Relaxed structures: GaAlS3

One point defect at a time was put into a sheet of GaAlS3: Ga-on-Al antisite; S vacancy (next to 2 Al and 1 Ga); S vacancy (next to 3 Al and 1 Ga). The perfect cell has 20 atoms. Its lattice was held, and the atoms relaxed.

A sheet of GaAlS3, relaxed in HSE06:
20
Lattice="5.8871 3.6026 0 -5.8871 3.6026 0 0 0 19.8199" pbc="T T F"
S -1.931 1.801 6.537
S -1.931 5.404 6.537
S -5.161 3.603 7.343
S 0.726 3.603 7.343
Ga -2.942 3.603 7.475
Ga 2.945 3.603 7.475
Al -0.356 1.801 8.432
Al -0.356 5.404 8.432
S -1.741 3.603 9.469
S 4.146 3.603 9.469
S 1.203 1.801 10.351
S 1.203 5.404 10.351
Al -3.299 3.603 11.387
Al 2.588 3.603 11.387
Ga 0.002 1.801 12.345
Ga 0.002 5.404 12.345
S -2.218 1.801 12.477
S -2.218 5.404 12.477
S -4.875 3.603 13.283
S 1.012 3.603 13.283

A sheet of GaAlS3, relaxed in PBEsol:
20
Lattice="5.8641 3.5855 0 -5.8641 3.5855 0 0 0 19.8199" pbc="T T F"
S -1.922 1.793 6.545
S -1.922 5.378 6.545
S -5.149 3.585 7.321
S 0.715 3.585 7.321
Ga -2.934 3.585 7.505
Ga 2.93 3.585 7.505
Al -0.355 1.793 8.436
Al -0.355 5.378 8.436
S -1.725 3.585 9.493
S 4.14 3.585 9.493
S 1.207 1.793 10.327
S 1.207 5.378 10.327
Al -3.287 3.585 11.384
Al 2.577 3.585 11.384
Ga -0.002 1.793 12.315
Ga -0.002 5.378 12.315
S -2.217 1.793 12.499
S -2.217 5.378 12.499
S -4.854 3.585 13.275
S 1.01 3.585 13.275

A sheet of GaAlS3, relaxed in r2SCAN:
20
Lattice="5.8939 3.6028 0 -5.8939 3.6028 0 0 0 19.8199" pbc="T T F"
S -1.943 1.801 6.532
S -1.943 5.404 6.532
S -5.161 3.603 7.334
S 0.732 3.603 7.334
Ga -2.946 3.603 7.476
Ga 2.948 3.603 7.476
Al -0.351 1.801 8.427
Al -0.351 5.404 8.427
S -1.744 3.603 9.471
S 4.15 3.603 9.471
S 1.203 1.801 10.349
S 1.203 5.404 10.349
Al -3.298 3.603 11.393
Al 2.596 3.603 11.393
Ga 0.001 1.801 12.344
Ga 0.001 5.404 12.344
S -2.215 1.801 12.486
S -2.215 5.404 12.486
S -4.89 3.603 13.288
S 1.004 3.603 13.288

A neutral Ga-on-Al antisite in a sheet of GaAlS3, 20-atom cell, relaxed in HSE06:
20
Lattice="5.8871 3.6026 0 -5.8871 3.6026 0 0 0 19.8199" pbc="T T F"
S -1.926 1.8 6.525
S -1.926 5.405 6.525
S -5.151 3.603 7.321
S 0.728 3.603 7.345
Ga -2.934 3.603 7.463
Ga 2.948 3.603 7.465
Al -0.352 1.793 8.42
Al -0.352 5.412 8.42
S 4.166 3.603 9.446
S -1.746 3.603 9.463
S 1.184 1.788 10.347
S 1.184 5.417 10.347
Al -3.325 3.603 11.361
Ga 2.636 3.603 11.445
Ga 0.002 1.806 12.341
Ga 0.002 5.399 12.341
S -2.217 1.843 12.51
S -2.217 5.363 12.51
S -4.892 3.603 13.285
S 0.985 3.603 13.319

A neutral Ga-on-Al antisite in a sheet of GaAlS3, 20-atom cell, relaxed in PBEsol:
20
Lattice="5.8641 3.5855 0 -5.8641 3.5855 0 0 0 19.8199" pbc="T T F"
S -1.918 1.791 6.535
S -1.918 5.38 6.535
S -5.14 3.585 7.301
S 0.717 3.585 7.32
Ga -2.927 3.585 7.494
Ga 2.932 3.585 7.499
Al -0.351 1.786 8.425
Al -0.351 5.385 8.425
S -1.728 3.585 9.487
S 4.159 3.585 9.473
S 1.19 1.782 10.322
S 1.19 5.389 10.322
Al -3.31 3.585 11.36
Ga 2.626 3.585 11.439
Ga -0.002 1.798 12.309
Ga -0.002 5.373 12.309
S -2.215 1.834 12.531
S -2.215 5.337 12.531
S -4.871 3.585 13.273
S 0.985 3.585 13.306

A neutral Ga-on-Al antisite in a sheet of GaAlS3, 20-atom cell, relaxed in r2SCAN:
20
Lattice="5.8939 3.6028 0 -5.8939 3.6028 0 0 0 19.8199" pbc="T T F"
S -1.938 1.8 6.521
S -1.938 5.405 6.521
S -5.152 3.603 7.312
S 0.735 3.603 7.336
Ga -2.938 3.603 7.465
Ga 2.951 3.603 7.468
Al -0.348 1.793 8.416
Al -0.348 5.412 8.416
S 4.169 3.603 9.449
S -1.75 3.603 9.465
S 1.184 1.788 10.345
S 1.184 5.417 10.345
Al -3.322 3.603 11.367
Ga 2.642 3.603 11.448
Ga 0.002 1.806 12.339
Ga 0.002 5.399 12.339
S -2.213 1.841 12.519
S -2.213 5.365 12.519
S -4.906 3.603 13.289
S 0.979 3.603 13.322

A neutral S vacancy (next to 2 Al and 1 Ga) in a sheet of GaAlS3, 20-atom cell, relaxed in HSE06:
19
Lattice="5.8871 3.6026 0 -5.8871 3.6026 0 0 0 19.8199" pbc="T T F"
S -1.934 1.801 6.584
S -1.935 5.404 6.568
S -5.152 3.622 7.331
S 0.735 3.583 7.331
Ga -2.935 3.603 7.534
Ga 2.952 3.602 7.534
Al -0.339 1.801 8.449
Al -0.332 5.404 8.395
S -1.71 3.604 9.518
S 4.177 3.601 9.518
S 1.155 5.404 10.276
S 1.366 1.801 10.366
Al -3.434 3.416 11.29
Al 2.453 3.789 11.29
S -2.122 1.801 12.434
Ga 0.139 1.801 12.393
Ga -0.49 5.404 12.434
S -4.728 3.586 13.213
S 1.159 3.619 13.213

A neutral S vacancy (next to 2 Al and 1 Ga) in a sheet of GaAlS3, 20-atom cell, relaxed in PBEsol:
19
Lattice="5.8641 3.5855 0 -5.8641 3.5855 0 0 0 19.8199" pbc="T T F"
S -1.917 1.793 6.599
S -1.927 5.378 6.578
S -5.135 3.606 7.314
S 0.729 3.565 7.314
Ga -2.924 3.584 7.567
Ga 2.941 3.587 7.567
Al -0.328 5.378 8.398
Al -0.328 1.793 8.464
S -1.689 3.589 9.546
S 4.175 3.582 9.546
S 1.363 1.793 10.345
S 1.158 5.378 10.267
Al -3.403 3.414 11.299
Al 2.461 3.757 11.299
Ga -0.487 5.378 12.331
Ga 0.126 1.793 12.366
S -2.127 1.793 12.468
S -4.741 3.553 13.202
S 1.123 3.618 13.202

A neutral S vacancy (next to 2 Al and 1 Ga) in a sheet of GaAlS3, 20-atom cell, relaxed in r2SCAN:
19
Lattice="5.8939 3.6028 0 -5.8939 3.6028 0 0 0 19.8199" pbc="T T F"
S -1.942 1.801 6.577
S -1.944 5.404 6.562
S -5.151 3.621 7.324
S 0.743 3.584 7.324
Ga -2.936 3.603 7.532
Ga 2.957 3.603 7.532
Al -0.334 1.801 8.444
Al -0.329 5.404 8.392
S -1.715 3.604 9.518
S 4.179 3.602 9.518
S 1.148 5.404 10.285
S 1.365 1.801 10.365
Al -3.436 3.416 11.295
Al 2.458 3.789 11.295
S -2.121 1.801 12.442
Ga 0.137 1.801 12.392
Ga -0.476 5.404 12.436
S -4.741 3.588 13.22
S 1.153 3.617 13.22

A neutral S vacancy (next to 3 Al and 1 Ga) in a sheet of GaAlS3, 20-atom cell, relaxed in HSE06:
19
Lattice="5.8871 3.6026 0 -5.8871 3.6026 0 0 0 19.8199" pbc="T T F"
S -1.941 1.946 6.861
S -1.941 5.259 6.861
S -4.856 3.603 7.229
S 0.813 3.603 7.315
Ga 3.038 3.603 7.605
Al -0.13 1.647 8.226
Al -0.13 5.558 8.226
Ga -2.803 3.603 8.444
S 4.246 3.603 9.548
S 1.057 1.892 10.258
S 1.057 5.314 10.258
Al -3.419 3.603 11.088
Al 2.558 3.603 11.317
Ga -0.129 1.823 12.261
S -2.346 1.878 12.332
S -2.346 5.327 12.332
Ga -0.129 5.383 12.261
S -4.998 3.603 13.114
S 0.933 3.603 13.192

A neutral S vacancy (next to 3 Al and 1 Ga) in a sheet of GaAlS3, 20-atom cell, relaxed in PBEsol:
19
Lattice="5.8641 3.5855 0 -5.8641 3.5855 0 0 0 19.8199" pbc="T T F"
S -1.959 1.937 6.843
S -1.959 5.234 6.843
S -4.834 3.585 7.232
S 0.776 3.585 7.315
Ga 3 3.585 7.614
Al -0.16 1.634 8.235
Al -0.16 5.537 8.235
Ga -2.787 3.585 8.453
S 4.242 3.585 9.553
S 1.074 1.882 10.245
S 1.074 5.289 10.245
Al -3.399 3.585 11.091
Al 2.552 3.585 11.321
Ga -0.112 1.814 12.243
Ga -0.112 5.357 12.243
S -2.328 1.871 12.351
S -2.328 5.3 12.351
S -4.951 3.585 13.115
S 0.949 3.585 13.197

A neutral S vacancy (next to 3 Al and 1 Ga) in a sheet of GaAlS3, 20-atom cell, relaxed in r2SCAN:
19
Lattice="5.8939 3.6028 0 -5.8939 3.6028 0 0 0 19.8199" pbc="T T F"
S -1.942 1.942 6.853
S -1.942 5.264 6.853
S -4.856 3.603 7.23
S 0.824 3.603 7.304
Ga 3.045 3.603 7.606
Al -0.126 1.652 8.218
Al -0.126 5.554 8.218
Ga -2.8 3.603 8.44
S 4.244 3.603 9.551
S 1.055 1.892 10.257
S 1.055 5.314 10.257
Al -3.425 3.603 11.091
Al 2.565 3.603 11.321
Ga -0.13 1.825 12.262
S -2.345 1.881 12.338
S -2.345 5.325 12.338
Ga -0.13 5.381 12.262
S -5.02 3.603 13.123
S 0.925 3.603 13.201
